Relaxed structures: CaSnF6

Films of CaSnF6 with (001) faces were cut to different thicknesses. Each has the bulk's composition, and bare surfaces. The in-plane lattice was held at the bulk's, and all atoms relaxed.

CaSnF6 (Fm-3m), relaxed in HSE06 (VASP):
{"group": "Fm-3m", "cell": {"a": 8.463}, "sites": [["Ca", "4a", 0, 0, 0], ["F", "24e", 0, 0, 0.2671], ["Sn", "4b", 0, 0, 0.5]]}

The (001) surface of CaSnF6 (Fm-3m), 4.2 Å film, relaxed in HSE06 (VASP):
8
Lattice="5.9842 0 0 0 5.9842 0 0 0 16.9604" pbc="T T F"
F 0 0 6.57
Sn 0 0 8.48
F 1.434 1.434 8.48
F 4.55 1.434 8.48
Ca 2.992 2.992 8.48
F 1.434 4.55 8.48
F 4.55 4.55 8.48
F 0 0 10.39

The (001) surface of CaSnF6 (Fm-3m), 4.2 Å film, relaxed in PBEsol (GPAW):
8
Lattice="5.9537 0 0 0 5.9537 0 0 0 16.9604" pbc="T T F"
F 0 0 6.569
Sn 0 0 8.48
F 1.436 1.436 8.48
F 4.518 1.436 8.48
Ca 2.977 2.977 8.48
F 1.436 4.518 8.48
F 4.518 4.518 8.48
F 0 0 10.391

The (001) surface of CaSnF6 (Fm-3m), 4.2 Å film, relaxed in r2SCAN (VASP):
8
Lattice="5.972 0 0 0 5.972 0 0 0 16.9604" pbc="T T F"
F 0 0 6.562
Sn 0 0 8.48
F 1.433 1.433 8.48
F 4.539 1.433 8.48
Ca 2.986 2.986 8.48
F 1.433 4.539 8.48
F 4.539 4.539 8.48
F 0 0 10.398

The (001) surface of CaSnF6 (Fm-3m), 8.4 Å film, relaxed in HSE06 (VASP):
16
Lattice="5.9842 0 0 0 5.9842 0 0 0 21.178" pbc="T T F"
F 0 0 6.395
Sn 0 0 8.298
F 1.412 1.412 8.417
F 4.573 1.412 8.417
F 1.412 4.573 8.417
F 4.573 4.573 8.417
Ca 2.992 2.992 8.679
F 0 0 10.294
F 2.992 2.992 10.884
Ca 0 0 12.499
F 1.58 1.58 12.762
F 4.404 1.58 12.762
F 1.58 4.404 12.762
F 4.404 4.404 12.762
Sn 2.992 2.992 12.881
F 2.992 2.992 14.783

The (001) surface of CaSnF6 (Fm-3m), 8.4 Å film, relaxed in PBEsol (GPAW):
16
Lattice="5.9537 0 0 0 5.9537 0 0 0 21.178" pbc="T T F"
F 0 0 6.408
Sn 0 0 8.311
F 1.412 1.412 8.437
F 4.542 1.412 8.437
F 1.412 4.542 8.437
F 4.542 4.542 8.437
Ca 2.977 2.977 8.695
F 0 0 10.307
F 2.977 2.977 10.871
Ca 0 0 12.483
F 1.565 1.565 12.741
F 4.389 1.565 12.741
F 1.565 4.389 12.741
F 4.389 4.389 12.741
Sn 2.977 2.977 12.867
F 2.977 2.977 14.77

The (001) surface of CaSnF6 (Fm-3m), 8.4 Å film, relaxed in r2SCAN (VASP):
16
Lattice="5.972 0 0 0 5.972 0 0 0 21.178" pbc="T T F"
F 0 0 6.397
Sn 0 0 8.307
F 1.412 1.412 8.426
F 4.56 1.412 8.426
F 1.412 4.56 8.426
F 4.56 4.56 8.426
Ca 2.986 2.986 8.673
F 0 0 10.305
F 2.986 2.986 10.873
Ca 0 0 12.505
F 1.574 1.574 12.752
F 4.398 1.574 12.752
F 1.574 4.398 12.752
F 4.398 4.398 12.752
Sn 2.986 2.986 12.871
F 2.986 2.986 14.781

The (001) surface of CaSnF6 (Fm-3m), 12.7 Å film, relaxed in HSE06 (VASP):
24
Lattice="5.9842 0 0 0 5.9842 0 0 0 25.3956" pbc="T T F"
F 0 0 6.488
Sn 0 0 8.398
F 1.412 1.412 8.461
F 4.572 1.412 8.461
Ca 2.992 2.992 8.543
F 1.412 4.572 8.461
F 4.572 4.572 8.461
F 0 0 10.387
F 2.992 2.992 10.734
Ca 0 0 12.698
F 1.599 1.599 12.698
F 4.385 1.599 12.698
Sn 2.992 2.992 12.698
F 1.599 4.385 12.698
F 4.385 4.385 12.698
F 2.992 2.992 14.662
F 0 0 15.009
F 1.412 1.412 16.934
F 4.572 1.412 16.934
Ca 2.992 2.992 16.852
F 1.412 4.572 16.934
F 4.572 4.572 16.934
Sn 0 0 16.998
F 0 0 18.908

The (001) surface of CaSnF6 (Fm-3m), 12.7 Å film, relaxed in PBEsol (GPAW):
24
Lattice="5.9537 0 0 0 5.9537 0 0 0 25.3956" pbc="T T F"
F 0 0 6.512
Sn 0 0 8.422
F 1.413 1.413 8.485
F 4.541 1.413 8.485
F 1.413 4.541 8.485
F 4.541 4.541 8.485
Ca 2.977 2.977 8.566
F 0 0 10.413
F 2.977 2.977 10.733
Ca 0 0 12.698
F 1.584 1.584 12.698
F 4.37 1.584 12.698
Sn 2.977 2.977 12.698
F 1.584 4.37 12.698
F 4.37 4.37 12.698
F 2.977 2.977 14.662
F 0 0 14.983
Ca 2.977 2.977 16.83
F 1.413 1.413 16.91
F 4.541 1.413 16.91
F 1.413 4.541 16.91
F 4.541 4.541 16.91
Sn 0 0 16.973
F 0 0 18.884

The (001) surface of CaSnF6 (Fm-3m), 12.7 Å film, relaxed in r2SCAN (VASP):
24
Lattice="5.972 0 0 0 5.972 0 0 0 25.3956" pbc="T T F"
F 0 0 6.506
Sn 0 0 8.424
F 1.412 1.412 8.486
F 4.56 1.412 8.486
Ca 2.986 2.986 8.543
F 1.412 4.56 8.486
F 4.56 4.56 8.486
F 0 0 10.414
F 2.986 2.986 10.729
Ca 0 0 12.698
F 1.591 1.591 12.698
F 4.381 1.591 12.698
Sn 2.986 2.986 12.698
F 1.591 4.381 12.698
F 4.381 4.381 12.698
F 2.986 2.986 14.667
F 0 0 14.982
F 1.412 1.412 16.91
F 4.56 1.412 16.91
Ca 2.986 2.986 16.853
F 1.412 4.56 16.91
F 4.56 4.56 16.91
Sn 0 0 16.972
F 0 0 18.889
